Relaxed structures: PtS2

In a sheet of PtS2, every S atom was replaced by Se or Te. Each began in the structure of PtS2, and the atoms and the in-plane lattice relaxed within its symmetry.

A sheet of PtSe2, held on the lattice of PtS2, relaxed in PBEsol (GPAW):
3
Lattice="3.5344 0 0 -1.7672 3.0609 0 0 0 15.4107" pbc="T T F"
Se 0 2.041 6.306
Pt 0 0 7.705
Se 1.767 1.02 9.105
